Relaxed structures: Mg2Cd2HgS5

Films of Mg2Cd2HgS5 with (11-20) faces were cut to different thicknesses. Each has the bulk's composition, and bare surfaces. Indices refer to the conventional cell of the ordered crystal (R3m). The in-plane lattice was held at the bulk's, and all atoms relaxed.

The (11-20) surface of Mg2Cd2HgS5 (R3m), 4.1 Å film, relaxed in PBEsol (VASP):
20
Lattice="16.7751 0 0 -0.9958 7.0086 0 0 0 15.0436" pbc="T T F"
S 13.979 2.891 6.234
S 4.182 1.529 6.325
S 0.144 5.784 6.275
S 10.905 0.351 6.374
S 7.071 4.412 6.467
Mg 6.237 2.329 7.235
Cd 16.145 3.617 7.156
Mg 9.164 5.262 7.215
Cd 2.342 6.383 7.184
Hg 13.169 0.733 7.261
Mg 9.662 1.758 7.829
Hg 12.672 4.237 7.783
Mg 5.739 5.833 7.809
Cd 16.643 0.113 7.887
Cd 2.84 2.878 7.86
S 7.569 0.908 8.577
S 10.407 3.855 8.669
S 3.684 5.033 8.719
S 0.642 2.28 8.769
S 13.482 6.396 8.81

The (11-20) surface of Mg2Cd2HgS5 (R3m), 6.1 Å film, relaxed in PBEsol (VASP):
30
Lattice="16.7751 0 0 -0.9958 7.0086 0 0 0 17.0872" pbc="T T F"
S 4.048 1.768 6.333
S 13.818 3.169 6.28
S 0.021 5.962 6.325
S 10.709 0.265 6.452
S 6.965 4.488 6.489
Mg 6.318 2.238 6.845
Cd 2.352 6.492 6.849
Hg 13.024 0.921 6.865
Cd 16.164 3.658 6.852
Mg 9.246 4.976 6.874
S 7.45 0.926 8.544
Mg 9.893 1.266 8.544
S 0.652 2.338 8.544
Cd 3.195 2.664 8.544
S 10.428 3.687 8.544
Hg 13.04 4.047 8.544
S 3.632 5.169 8.544
Mg 6.075 5.48 8.544
S 13.4 6.585 8.544
Cd -0.847 6.846 8.544
Hg 13.024 0.921 10.222
Mg 6.318 2.238 10.242
Cd 16.164 3.658 10.235
Mg 9.246 4.976 10.213
Cd 2.352 6.492 10.238
S 10.709 0.265 10.635
S 6.965 4.488 10.599
S 4.048 1.768 10.754
S 13.818 3.169 10.807
S 0.021 5.962 10.762

The (11-20) surface of Mg2Cd2HgS5 (R3m), 8.2 Å film, relaxed in PBEsol (VASP):
40
Lattice="16.7751 0 0 -0.9958 7.0086 0 0 0 19.1308" pbc="T T F"
S 13.845 3.059 6.2
S 4.071 1.742 6.286
S 0.047 5.924 6.257
S 10.743 0.314 6.444
S 6.928 4.522 6.482
Hg 13.061 0.861 7.044
Mg 6.273 2.302 7.002
Cd 16.107 3.685 6.967
Mg 9.164 5.081 7.003
Cd 2.324 6.518 6.964
Hg 12.859 4.132 8.217
Cd 3.088 2.738 8.346
Cd -0.899 6.917 8.339
Mg 6.007 5.57 8.445
Mg 9.896 1.343 8.461
S 7.461 0.985 8.64
S 0.598 2.372 8.632
S 10.346 3.76 8.631
S 3.595 5.203 8.635
S 13.394 6.561 8.68
S 10.844 0.256 10.499
S 4.092 1.699 10.496
S 13.892 3.057 10.451
S 6.963 4.489 10.491
S 0.1 5.876 10.498
Mg 6.505 2.065 10.686
Mg 9.399 4.847 10.669
Cd -0.401 3.413 10.792
Cd 2.59 6.243 10.785
Hg 13.356 0.628 10.914
Mg 9.662 1.577 12.127
Hg 12.563 4.366 12.087
Mg 5.775 5.806 12.129
Cd 16.605 0.181 12.164
Cd 2.822 3.014 12.167
S 7.426 1.017 12.649
S 10.245 3.818 12.687
S 3.573 5.246 12.845
S 0.545 2.42 12.874
S 13.347 6.564 12.93
